Relaxed structures: SiO2

In SiO2, a fraction x of the Si atoms was replaced by Sn. Every composition used one cell of 9 atoms with 3 of these sites, and the atoms and the lattice relaxed.

SiO2 (P6222), unstable to distortion according to a learned potential, relaxed in HSE06 (VASP):
{"group": "P6_222", "cell": {"a": 5.064, "c": 5.545}, "sites": [["O", "6j", 0.2092, 0.4184, 0.5], ["Si", "3c", 0, 0.5, "2/3"]]}

SiO2 (P6222), unstable to distortion according to a learned potential, relaxed in SG4 (VASP):
{"group": "P6_222", "cell": {"a": 5.084, "c": 5.56}, "sites": [["O", "6j", 0.2084, 0.4168, 0.5], ["Si", "3c", 0, 0.5, "2/3"]]}

SnSi2O6 (C222), unstable to distortion according to a learned potential, relaxed in HSE06 (VASP):
{"group": "C222", "cell": {"a": 5.177, "b": 9.572, "c": 5.868}, "sites": [["O", "4h", 0, 0.23, 0.5], ["O", "8l", 0.2228, 0.3878, 0.1852], ["Si", "4k", 0.25, 0.25, 0.3411], ["Sn", "2b", 0, 0.5, 0]]}

SnSi2O6 (C222), unstable to distortion according to a learned potential, relaxed in SG4 (VASP):
{"group": "C222", "cell": {"a": 5.213, "b": 9.575, "c": 5.873}, "sites": [["O", "4h", 0, 0.2312, 0.5], ["O", "8l", 0.228, 0.3893, 0.1849], ["Si", "4k", 0.25, 0.25, 0.3407], ["Sn", "2b", 0, 0.5, 0]]}

SnO2 (P6222), unstable to distortion according to a learned potential, relaxed in HSE06 (VASP):
{"group": "P6_222", "cell": {"a": 6.0, "c": 6.583}, "sites": [["O", "6j", 0.2039, 0.4078, 0.5], ["Sn", "3c", 0, 0.5, "2/3"]]}

SnO2 (P6222), unstable to distortion according to a learned potential, relaxed in SG4 (VASP):
{"group": "P6_222", "cell": {"a": 5.998, "c": 6.582}, "sites": [["O", "6j", 0.1984, 0.3968, 0.5], ["Sn", "3c", 0, 0.5, "2/3"]]}
